Relaxed structures: Sr2ZnO3

In Sr2ZnO3, every Sr atom was replaced by Mg or Ba. Each began in the structure of Sr2ZnO3, and the atoms and the lattice relaxed within its symmetry.

Sr2ZnO3 (Immm), relaxed in HSE06 (our DFT code):
{"group": "Immm", "cell": {"a": 3.48, "b": 3.975, "c": 12.96}, "sites": [["O", "2d", 0, 0.5, 0], ["O", "4i", 0, 0, 0.1573], ["Sr", "4i", 0, 0, 0.3496], ["Zn", "2a", 0, 0, 0]]}

Sr2ZnO3 (Immm), relaxed in PBEsol (our DFT code):
{"group": "Immm", "cell": {"a": 3.453, "b": 3.966, "c": 12.841}, "sites": [["O", "2d", 0, 0.5, 0], ["O", "4i", 0, 0, 0.1579], ["Sr", "4i", 0, 0, 0.3502], ["Zn", "2a", 0, 0, 0]]}

Sr2ZnO3 (Immm), relaxed in r2SCAN (our DFT code):
{"group": "Immm", "cell": {"a": 3.478, "b": 3.976, "c": 12.944}, "sites": [["O", "2d", 0, 0.5, 0], ["O", "4i", 0, 0, 0.1572], ["Sr", "4i", 0, 0, 0.3501], ["Zn", "2a", 0, 0, 0]]}

Sr2ZnO3 (Immm), relaxed in LDA (VASP):
{"group": "Immm", "cell": {"a": 3.416, "b": 3.929, "c": 12.739}, "sites": [["O", "2d", 0, 0.5, 0], ["O", "4i", 0, 0, 0.1578], ["Sr", "4i", 0, 0, 0.3502], ["Zn", "2a", 0, 0, 0]]}

Sr2ZnO3 (Immm), relaxed in WC (SIESTA):
{"group": "Immm", "cell": {"a": 3.452, "b": 3.98, "c": 12.915}, "sites": [["O", "2d", 0, 0.5, 0], ["O", "4i", 0, 0, 0.1579], ["Sr", "4i", 0, 0, 0.3499], ["Zn", "2a", 0, 0, 0]]}

Mg2ZnO3 (Immm), unstable to distortion according to a learned potential, relaxed in HSE06 (our DFT code):
{"group": "Immm", "cell": {"a": 2.925, "b": 3.529, "c": 12.271}, "sites": [["Mg", "4i", 0, 0, 0.3345], ["O", "2d", 0, 0.5, 0], ["O", "4i", 0, 0, 0.1717], ["Zn", "2a", 0, 0, 0]]}

Mg2ZnO3 (Immm), unstable to distortion according to a learned potential, relaxed in PBEsol (our DFT code):
{"group": "Immm", "cell": {"a": 2.919, "b": 3.548, "c": 12.184}, "sites": [["Mg", "4i", 0, 0, 0.3364], ["O", "2d", 0, 0.5, 0], ["O", "4i", 0, 0, 0.1713], ["Zn", "2a", 0, 0, 0]]}

Mg2ZnO3 (Immm), unstable to distortion according to a learned potential, relaxed in r2SCAN (our DFT code):
{"group": "Immm", "cell": {"a": 2.917, "b": 3.531, "c": 12.236}, "sites": [["Mg", "4i", 0, 0, 0.3354], ["O", "2d", 0, 0.5, 0], ["O", "4i", 0, 0, 0.1715], ["Zn", "2a", 0, 0, 0]]}

Mg2ZnO3 (Immm), unstable to distortion according to a learned potential, relaxed in LDA (VASP):
{"group": "Immm", "cell": {"a": 2.873, "b": 3.543, "c": 11.941}, "sites": [["Mg", "4i", 0, 0, 0.3375], ["O", "2d", 0, 0.5, 0], ["O", "4i", 0, 0, 0.1713], ["Zn", "2a", 0, 0, 0]]}

Mg2ZnO3 (Immm), unstable to distortion according to a learned potential, relaxed in WC (SIESTA):
{"group": "Immm", "cell": {"a": 2.93, "b": 3.637, "c": 11.938}, "sites": [["Mg", "4i", 0, 0, 0.3395], ["O", "2d", 0, 0.5, 0], ["O", "4i", 0, 0, 0.1706], ["Zn", "2a", 0, 0, 0]]}

Ba2ZnO3 (Immm), relaxed in LDA (VASP):
{"group": "Immm", "cell": {"a": 3.648, "b": 4.207, "c": 12.982}, "sites": [["Ba", "4i", 0, 0, 0.3524], ["O", "2d", 0, 0.5, 0], ["O", "4i", 0, 0, 0.1492], ["Zn", "2a", 0, 0, 0]]}

Ba2ZnO3 (Immm), relaxed in WC (SIESTA):
{"group": "Immm", "cell": {"a": 3.707, "b": 4.232, "c": 13.243}, "sites": [["Ba", "4i", 0, 0, 0.3525], ["O", "2d", 0, 0.5, 0], ["O", "4i", 0, 0, 0.15], ["Zn", "2a", 0, 0, 0]]}

Ba2ZnO3 (Immm), held on the lattice of Sr2ZnO3, relaxed in HSE06 (our DFT code):
{"group": "Immm", "cell": {"a": 3.48, "b": 3.975, "c": 12.961}, "sites": [["Ba", "4i", 0, 0, 0.3499], ["O", "2d", 0, 0.5, 0], ["O", "4i", 0, 0, 0.1508], ["Zn", "2a", 0, 0, 0]]}

Ba2ZnO3 (Immm), held on the lattice of Sr2ZnO3, relaxed in PBEsol (our DFT code):
{"group": "Immm", "cell": {"a": 3.453, "b": 3.966, "c": 12.841}, "sites": [["Ba", "4i", 0, 0, 0.35], ["O", "2d", 0, 0.5, 0], ["O", "4i", 0, 0, 0.1512], ["Zn", "2a", 0, 0, 0]]}

Ba2ZnO3 (Immm), held on the lattice of Sr2ZnO3, relaxed in r2SCAN (our DFT code):
{"group": "Immm", "cell": {"a": 3.478, "b": 3.976, "c": 12.945}, "sites": [["Ba", "4i", 0, 0, 0.3498], ["O", "2d", 0, 0.5, 0], ["O", "4i", 0, 0, 0.1502], ["Zn", "2a", 0, 0, 0]]}

Ba2ZnO3 (Immm), held on the lattice of Sr2ZnO3, relaxed in LDA (VASP):
{"group": "Immm", "cell": {"a": 3.416, "b": 3.929, "c": 12.739}, "sites": [["Ba", "4i", 0, 0, 0.3496], ["O", "2d", 0, 0.5, 0], ["O", "4i", 0, 0, 0.151], ["Zn", "2a", 0, 0, 0]]}

Ba2ZnO3 (Immm), held on the lattice of Sr2ZnO3, relaxed in WC (SIESTA):
{"group": "Immm", "cell": {"a": 3.452, "b": 3.98, "c": 12.913}, "sites": [["Ba", "4i", 0, 0, 0.3499], ["O", "2d", 0, 0.5, 0], ["O", "4i", 0, 0, 0.1517], ["Zn", "2a", 0, 0, 0]]}
